BeZnCdS2Se (P21)

This crystal was modelled from Mg2CdS2Se (Cmc21) by replacing Mg by Be, then replacing 50% of the Be by Zn in an ordered pattern.

r2SCAN: meta-GGA DFT (our DFT code), gave the structure
HSE06: hybrid DFT (our DFT code), relaxed for itself
PBEsol: plane-wave DFT (our DFT code), relaxed for itself

Computing times, on virtual CPUs of a shared AMD EPYC server
Method | k-points | One run
r2SCAN (our DFT code) | 5×5×5 | 1.7 min on 1 CPU
PBEsol (our DFT code) | 5×5×5 | 79 s on 1 CPU
r2SCAN (our DFT code, second run) | 5×5×5 | 75 s on 4 CPUs
HSE06 (our DFT code) | 3×3×3 | 63 s on 2 CPUs
SCAN0 (VASP) | 3×3×3 | not given
One run is the wall time to compute the 12-atom cell from scratch, at fixed geometry with those k-points, plus any analysis of its bands, orbitals and charges, which differs between methods. Semilocal runs correct the energies, forces and stresses of HSE06 (our DFT code) and SCAN0 (VASP) for a coarse k-mesh, and a single run's time leaves them out.

The formation energy's elemental references include the S8 molecule. The HSE06 k-mesh is coarse, which can put its gap about 0.05 eV off.

data_BeZnCdS2Se
_symmetry_space_group_name_H-M 'P21'
_symmetry_Int_Tables_number 4
_cell_length_a 6.655
_cell_length_b 6.218
_cell_length_c 6.717
_cell_angle_alpha 90
_cell_angle_beta 119.35
_cell_angle_gamma 90
loop_
_atom_site_label
_atom_site_fract_x
_atom_site_fract_y
_atom_site_fract_z
Zn1 0.3261 0.5017 0.3515
Be1 0.0194 0.998 0.3604
S1 0.3171 0.8769 0.364
S2 0.0248 0.3433 0.3831
Se1 0.715 0.9027 0.0211
Cd1 0.6901 0.4777 0.0076

At 0 K, r2SCAN finds no imaginary vibration at the zone centre.

Property | Method and value
Band gap (eV) | r2SCAN gives 2.63, HSE06 gives 3.14, PBEsol gives 2.06
Formation energy (eV/atom) | r2SCAN gives −0.948, HSE06 gives −0.923, PBEsol gives −0.788
Volume per atom (Å³) | r2SCAN gives 20.19, HSE06 gives 20.29, PBEsol gives 19.74
Mean static permittivity | r2SCAN gives 9.2, PBEsol gives 9.6
Bulk modulus (GPa) | HSE06 gives 71, PBEsol gives 73
Harmonic-mean electron mass (m_e) | r2SCAN gives 0.224, HSE06 gives 0.220, PBEsol gives 0.195

In r2SCAN the gap is direct; the valence edge is mainly S p and Se p. SCAN0 typically makes a semiconductor's gap 0.7 eV too wide. The hybrid SCAN0 in the program VASP disagrees on the band gap, giving 4.17 eV.